Relaxed structures: NbMo2ReS8

Biaxial strain was applied to NbMo2ReS8 in the (0001) plane. Positive strain is tensile. The atoms and the rest of the lattice relaxed, so that the only stress is the imposed one.

NbMo2ReS8 (P-6m2), -0.75% biaxial strain in the (0001) plane, spin-polarized, relaxed in PBE+D3(BJ) (GPAW):
{"group": "P-6m2", "cell": {"a": 3.177, "c": 23.763}, "sites": [["Mo", "2h", "1/3", "2/3", 0.2518], ["Nb", "1a", 0, 0, 0], ["Re", "1b", 0, 0, 0.5], ["S", "2g", 0, 0, 0.1861], ["S", "2g", 0, 0, 0.3171], ["S", "2h", "1/3", "2/3", 0.0676], ["S", "2h", "1/3", "2/3", 0.4358]]}

NbMo2ReS8 (P-6m2), -2.25% biaxial strain in the (0001) plane, spin-polarized, relaxed in PBE+D3(BJ) (GPAW):
{"group": "P-6m2", "cell": {"a": 3.129, "c": 23.918}, "sites": [["Mo", "2h", "1/3", "2/3", 0.2512], ["Nb", "1a", 0, 0, 0], ["Re", "1b", 0, 0, 0.5], ["S", "2g", 0, 0, 0.1853], ["S", "2g", 0, 0, 0.3169], ["S", "2h", "1/3", "2/3", 0.0679], ["S", "2h", "1/3", "2/3", 0.4343]]}

NbMo2ReS8 (P-6m2), -2.25% biaxial strain in the (0001) plane, other dimensions held, spin-polarized, relaxed in PBE+D3(BJ) (GPAW):
{"group": "P-6m2", "cell": {"a": 3.129, "c": 23.706}, "sites": [["Mo", "2h", "1/3", "2/3", 0.2514], ["Nb", "1a", 0, 0, 0], ["Re", "1b", 0, 0, 0.5], ["S", "2g", 0, 0, 0.185], ["S", "2g", 0, 0, 0.3176], ["S", "2h", "1/3", "2/3", 0.0684], ["S", "2h", "1/3", "2/3", 0.4339]]}
